Relaxed structures: AgCrZrSe4

In AgCrZrSe4, one Cr atom in 4 was replaced by Mg or Co. All runs used one cell of 28 atoms, in which the atoms and the lattice relaxed.

Mg substituting for Cr in AgCrZrSe4 (P2/m), 1 in 4, spin-polarized, relaxed in PBE (GPAW):
{"group": "C2/m", "cell": {"a": 12.926, "b": 15.094, "c": 9.339, "beta": 133.51}, "sites": [["Ag", "4e", 0.25, 0.25, 0], ["Ag", "4i", 0.2457, 0, 0.9858], ["Cr", "2d", 0, 0.5, 0.5], ["Cr", "4h", 0, 0.2487, 0.5], ["Mg", "2c", 0, 0, 0.5], ["Se", "4i", 0.2074, 0.5, 0.2627], ["Se", "4i", 0.2241, 0, 0.2683], ["Se", "8j", 0.0321, 0.3754, 0.715], ["Se", "8j", 0.0334, 0.1315, 0.7325], ["Se", "8j", 0.2255, 0.2517, 0.2737], ["Zr", "8j", 0.2496, 0.1247, 0.4982]]}

Co substituting for Cr in AgCrZrSe4 (P2/m), 1 in 4, spin-polarized, relaxed in PBE (GPAW):
{"group": "C2/m", "cell": {"a": 12.761, "b": 14.964, "c": 9.263, "beta": 132.1}, "sites": [["Ag", "4e", 0.25, 0.25, 0], ["Ag", "4i", 0.2427, 0.5, 0.9881], ["Co", "2c", 0, 0, 0.5], ["Cr", "2d", 0, 0.5, 0.5], ["Cr", "4h", 0, 0.2491, 0.5], ["Se", "4i", 0.2267, 0, 0.2758], ["Se", "4i", 0.2369, 0.5, 0.2775], ["Se", "8j", 0.0282, 0.3741, 0.7168], ["Se", "8j", 0.0315, 0.1202, 0.7116], ["Se", "8j", 0.2255, 0.2488, 0.2714], ["Zr", "8j", 0.2468, 0.1248, 0.5008]]}
